ZrGeSi2O8 (Pm)

This crystal was derived from SnGeSi2O8 (Pm; itself made from SiO2 by substitution) by replacing Sn by Zr.

The geometry is from PBEsol (VASP, 520 eV cutoff) under symmetry constraints. Single-point runs followed with the hybrid HSE06@PBE (GPAW). Values from the machine-learned potential MACE-MPA-0 follow a separate relaxation.

Computing times, on virtual CPUs of a shared server
Method | k-points | One run
PBEsol (VASP) | 6×8×3 | not given
mBJ (VASP) | 6×8×3 | not given
HSE06@PBE (GPAW) | 3×5×2 | 3.6 min on 2 CPUs
MACE-MPA-0 | n/a | under 1 s on 1 CPU
One run is the wall time to compute the 12-atom cell from scratch, at fixed geometry with those k-points, plus any analysis of its bands, orbitals and charges, which differs between methods.

data_ZrGeSi2O8
_symmetry_space_group_name_H-M 'Pm'
_symmetry_Int_Tables_number 6
_cell_length_a 4.392
_cell_length_b 2.873
_cell_length_c 8.97
_cell_angle_alpha 90
_cell_angle_beta 90.02
_cell_angle_gamma 90
loop_
_atom_site_label
_atom_site_fract_x
_atom_site_fract_y
_atom_site_fract_z
O1 0.7184 0 0.642
O2 0.1924 0.5 0.5745
O3 0.267 0 0.8723
O4 0.8167 0.5 0.932
O5 0.6934 0 0.1538
O6 0.1962 0.5 0.1104
O7 0.3223 0 0.3337
O8 0.7944 0.5 0.3828
Si1 0.9983 0 0.0205
Si2 0.5005 0.5 0.2433
Ge1 0.0017 0 0.4775
Zr1 0.4988 0.5 0.7571

At 0 K, MACE-MPA-0 finds no imaginary vibration in a supercell of 48 atoms.

Property | Method and value
Band gap (eV) | PBEsol gives 1.53, HSE06@PBE gives 3.55
Formation energy (eV/atom) | PBEsol gives −2.609, MACE-MPA-0 gives −2.597
Volume per atom (Å³) | PBEsol gives 9.43, MACE-MPA-0 gives 9.66
Bulk modulus (GPa) | MACE-MPA-0 gives 231
Harmonic-mean electron mass (m_e) | PBEsol gives 0.669
Harmonic-mean hole mass (m_e) | PBEsol gives 1.67

In PBEsol the gap is direct; the valence edge is mainly O p; the conduction edge is mainly Zr d.